ScZrGa (P4/nmm)

This crystal was derived from ScZrAl (P4/nmm) by replacing Al by Ga.

Structure relaxed by r2SCAN in our DFT code. Relaxed separately: the hybrid HSE06 (our DFT code).

Computing times, on virtual CPUs of a shared AMD EPYC server
Method | k-points | One run
r2SCAN (our DFT code) | 11×11×3 | 43 s on 1 CPU
mBEEF (VASP) | 11×11×3 | not given
r2SCAN+D3(BJ)-ATM (our DFT code) | 11×11×3 | 38 s on 1 CPU
HSE06 (our DFT code) | 9×9×3 | 57 s on 4 CPUs
HISS (our DFT code) | 9×9×3 | 54 s on 4 CPUs
One run is the wall time to compute the 6-atom cell from scratch, at fixed geometry with those k-points, plus any analysis of its bands, orbitals and charges, which differs between methods.

The plasma energy is the unscreened one, from the bands' slopes on the Fermi surface, which was sampled on a fine grid of its own, and not on the k-mesh. It is not the plasmon's energy, which is shifted by transitions between bands. Among metals that have been measured, Drude fits to optical data mostly come within 10% of such values for simple and noble metals. They are up to about 40% lower for transition metals and their compounds, and lower still for strongly correlated ones. The mean over directions is a root mean square, and can be far from the value in any one direction: here the values in the basal plane and along c differ by a factor of up to 2.0. The resistivity is only the part that phonons cause in a perfect, ordered crystal, by the Boltzmann equation with harmonic phonons and no thermal expansion. In tests, half of 74 compounds measured 1.1 to 2 times r2SCAN's value, or 1.2 to 2.1 times PBEsol's, in part from their defects. A quarter measured more, carbides often several times as much, and a few about a third less than was computed. The mean over directions is the inverse of the mean conductivity, and is near a polycrystal's value. HSE06 tends to make a metal's bands too wide and its moments too large, so a GGA is often nearer to measurement.

The crystal is tetragonal (P4/nmm). Its primitive cell in JSON:
{"lattice_angstrom": [[3.1497, 0.0, 0.0], [0.0, 3.1497, 0.0], [0.0, 0.0, 12.4586]], "species": ["Ga", "Ga", "Sc", "Sc", "Zr", "Zr"], "fractional": [[0.5, 0.0, 0.7493], [0.0, 0.5, 0.2507], [0.5, 0.0, 0.102], [0.0, 0.5, 0.898], [0.5, 0.0, 0.4067], [0.0, 0.5, 0.5933]]}

Property | Method and value
Formation energy (eV/atom) | r2SCAN gives −0.430, HSE06 gives −0.424
Volume per atom (Å³) | r2SCAN gives 20.60, HSE06 gives 20.67
Resistivity from phonons at 300 K (mean over directions), in μΩ cm | r2SCAN gives 49.4
Drude plasma energy (mean over directions), in eV | r2SCAN gives 3.20

It has no band gap in r2SCAN, and the states at the Fermi level are mainly Sc d and Zr d. It has none in HSE06 or HISS either.

At 0 K, r2SCAN finds no imaginary vibration in a supercell of 192 atoms.